Relaxed structures: In2GaAlO6

Hydrostatic pressure was applied to In2GaAlO6. The atoms and the lattice relaxed at each pressure.

In2GaAlO6 (P-6m2), at 3 GPa, relaxed in PBE (VASP):
{"group": "P-6m2", "cell": {"a": 3.311, "c": 12.054}, "sites": [["Al", "1f", "2/3", "1/3", 0.5], ["Ga", "1c", "1/3", "2/3", 0], ["In", "2g", 0, 0, 0.2545], ["O", "1a", 0, 0, 0], ["O", "1b", 0, 0, 0.5], ["O", "2h", "1/3", "2/3", 0.1649], ["O", "2i", "2/3", "1/3", 0.3443]]}

In2GaAlO6 (P-6m2), at 6 GPa, relaxed in PBE (VASP):
{"group": "P-6m2", "cell": {"a": 3.294, "c": 11.991}, "sites": [["Al", "1f", "2/3", "1/3", 0.5], ["Ga", "1c", "1/3", "2/3", 0], ["In", "2g", 0, 0, 0.2545], ["O", "1a", 0, 0, 0], ["O", "1b", 0, 0, 0.5], ["O", "2h", "1/3", "2/3", 0.1648], ["O", "2i", "2/3", "1/3", 0.3443]]}

In2GaAlO6 (P-6m2), at 9 GPa, relaxed in PBE (VASP):
{"group": "P-6m2", "cell": {"a": 3.279, "c": 11.933}, "sites": [["Al", "1f", "2/3", "1/3", 0.5], ["Ga", "1c", "1/3", "2/3", 0], ["In", "2g", 0, 0, 0.2544], ["O", "1a", 0, 0, 0], ["O", "1b", 0, 0, 0.5], ["O", "2h", "1/3", "2/3", 0.1647], ["O", "2i", "2/3", "1/3", 0.3443]]}
